Relaxed structures: Y3In3AlGaN8

A uniaxial stress strained Y3In3AlGaN8 along [001]. Positive strain is tensile. Indices refer to the conventional cell of the ordered crystal (Cm). The atoms and the rest of the lattice relaxed, so that the only stress is the imposed one.

Y3In3AlGaN8 (Cm), -1.2% uniaxial strain along [001], relaxed in LDA (VASP):
{"group": "Cm", "cell": {"a": 21.085, "b": 3.272, "c": 5.584, "beta": 94.95}, "sites": [["Al", "2a", 0.0007, 0.5, 0.4956], ["Ga", "2a", 0.4968, 0.5, 0.009], ["In", "2a", 0.1228, 0, 0.377], ["In", "2a", 0.3801, 0, 0.125], ["In", "2a", 0.3802, 0.5, 0.6246], ["N", "2a", 0.052, 0, 0.6684], ["N", "2a", 0.0523, 0.5, 0.2038], ["N", "2a", 0.1847, 0, 0.0571], ["N", "2a", 0.1865, 0.5, 0.5668], ["N", "2a", 0.3169, 0, 0.4371], ["N", "2a", 0.3178, 0.5, 0.9369], ["N", "2a", 0.4453, 0.5, 0.3134], ["N", "2a", 0.4474, 0, 0.808], ["Y", "2a", 0.1138, 0.5, 0.8747], ["Y", "2a", 0.251, 0, 0.7516], ["Y", "2a", 0.2518, 0.5, 0.2509]]}

Y3In3AlGaN8 (Cm), +1.2% uniaxial strain along [001], relaxed in LDA (VASP):
{"group": "Cm", "cell": {"a": 21.038, "b": 3.239, "c": 5.72, "beta": 95.74}, "sites": [["Al", "2a", 0.4972, 0, 0.5179], ["Ga", "2a", 0.0054, 0, 0.9765], ["In", "2a", 0.1189, 0, 0.3683], ["In", "2a", 0.1214, 0.5, 0.8683], ["In", "2a", 0.3758, 0.5, 0.6288], ["N", "2a", 0.0532, 0.5, 0.1713], ["N", "2a", 0.0545, 0, 0.6742], ["N", "2a", 0.1827, 0.5, 0.557], ["N", "2a", 0.1827, 0, 0.0579], ["N", "2a", 0.3128, 0, 0.4386], ["N", "2a", 0.3156, 0.5, 0.9474], ["N", "2a", 0.446, 0.5, 0.354], ["N", "2a", 0.4483, 0, 0.8093], ["Y", "2a", 0.2487, 0, 0.7489], ["Y", "2a", 0.249, 0.5, 0.2482], ["Y", "2a", 0.3878, 0, 0.1335]]}

Y3In3AlGaN8 (Cm), +2.4% uniaxial strain along [001], relaxed in LDA (VASP):
{"group": "Cm", "cell": {"a": 21.052, "b": 3.224, "c": 5.788, "beta": 96.3}, "sites": [["Al", "2a", 0.0049, 0.5, 0.4677], ["Ga", "2a", 0.4931, 0.5, 0.0275], ["In", "2a", 0.1252, 0, 0.3678], ["In", "2a", 0.3774, 0, 0.1354], ["In", "2a", 0.3819, 0.5, 0.635], ["N", "2a", 0.0523, 0.5, 0.1847], ["N", "2a", 0.0548, 0, 0.6372], ["N", "2a", 0.1844, 0, 0.0502], ["N", "2a", 0.1873, 0.5, 0.558], ["N", "2a", 0.3162, 0.5, 0.945], ["N", "2a", 0.3178, 0, 0.4462], ["N", "2a", 0.4443, 0, 0.848], ["N", "2a", 0.4463, 0.5, 0.3326], ["Y", "2a", 0.1116, 0.5, 0.8625], ["Y", "2a", 0.2511, 0, 0.7517], ["Y", "2a", 0.2512, 0.5, 0.2506]]}

Y3In3AlGaN8 (Cm), +2.4% uniaxial strain along [001], other dimensions held, relaxed in LDA (VASP):
{"group": "Cm", "cell": {"a": 21.061, "b": 3.256, "c": 5.788, "beta": 95.45}, "sites": [["Al", "2a", 0.4954, 0, 0.5295], ["Ga", "2a", 0.0067, 0, 0.9719], ["In", "2a", 0.1183, 0, 0.3662], ["In", "2a", 0.1226, 0.5, 0.8662], ["In", "2a", 0.3747, 0.5, 0.6313], ["N", "2a", 0.0537, 0, 0.6661], ["N", "2a", 0.0552, 0.5, 0.153], ["N", "2a", 0.1825, 0.5, 0.5571], ["N", "2a", 0.1836, 0, 0.0583], ["N", "2a", 0.3124, 0, 0.4405], ["N", "2a", 0.3157, 0.5, 0.9486], ["N", "2a", 0.4451, 0.5, 0.3604], ["N", "2a", 0.4479, 0, 0.8135], ["Y", "2a", 0.2489, 0, 0.7507], ["Y", "2a", 0.2489, 0.5, 0.2498], ["Y", "2a", 0.3884, 0, 0.1369]]}
